Relaxed structures: As2S5

In As2S5, every S atom was replaced by O or Te. Each began in the structure of As2S5, and the atoms and the lattice relaxed within its symmetry.

As2S5 (Fdd2), relaxed in LDA (GPAW) (doubtful: the result may have an error that comes from the set-up or the analysis):
{"group": "Fdd2", "cell": {"a": 10.098, "b": 22.159, "c": 6.083}, "sites": [["As", "16b", 0.0809, 0.0643, 0.0035], ["S", "8a", 0, 0, 0.2594], ["S", "16b", 0, 0.1545, 0.1372], ["S", "16b", 0.0925, 0.4483, 0.2457]]}

As2S5 (Fdd2), relaxed in SCAN+rVV10 (VASP) (doubtful: the result may have an error that comes from the set-up or the analysis):
{"group": "Fdd2", "cell": {"a": 10.825, "b": 22.764, "c": 6.238}, "sites": [["As", "16b", 0.0802, 0.0624, 0.9983], ["S", "8a", 0, 0, 0.2458], ["S", "16b", 0.0243, 0.1503, 0.146], ["S", "16b", 0.083, 0.4425, 0.2489]]}

As2Te5 (Fdd2), relaxed in LDA (GPAW) (doubtful: the result may have an error that comes from the set-up or the analysis):
{"group": "Fdd2", "cell": {"a": 11.218, "b": 25.211, "c": 6.685}, "sites": [["As", "16b", 0.0655, 0.0696, 0.0006], ["Te", "8a", 0, 0, 0.2671], ["Te", "16b", 0.0434, 0.3467, 0.6536], ["Te", "16b", 0.1023, 0.454, 0.2285]]}

As2Te5 (Fdd2), relaxed in r2SCAN (our DFT code) (doubtful: it relaxed to a cell whose proportions differ from the given one's by over 8%):
{"group": "Fdd2", "cell": {"a": 12.876, "b": 26.149, "c": 7.259}, "sites": [["As", "16b", 0.0619, 0.0657, 0.9994], ["Te", "8a", 0, 0, 0.2499], ["Te", "16b", 0.0024, 0.3491, 0.6492], ["Te", "16b", 0.0848, 0.4474, 0.2426]]}

As2Te5 (Fdd2), relaxed in SCAN+rVV10 (VASP) (doubtful: the result may have an error that comes from the set-up or the analysis):
{"group": "Fdd2", "cell": {"a": 11.927, "b": 25.755, "c": 7.02}, "sites": [["As", "16b", 0.0639, 0.0683, 0.0028], ["Te", "8a", 0, 0, 0.2584], ["Te", "16b", 0.0245, 0.3469, 0.6481], ["Te", "16b", 0.0916, 0.4508, 0.236]]}
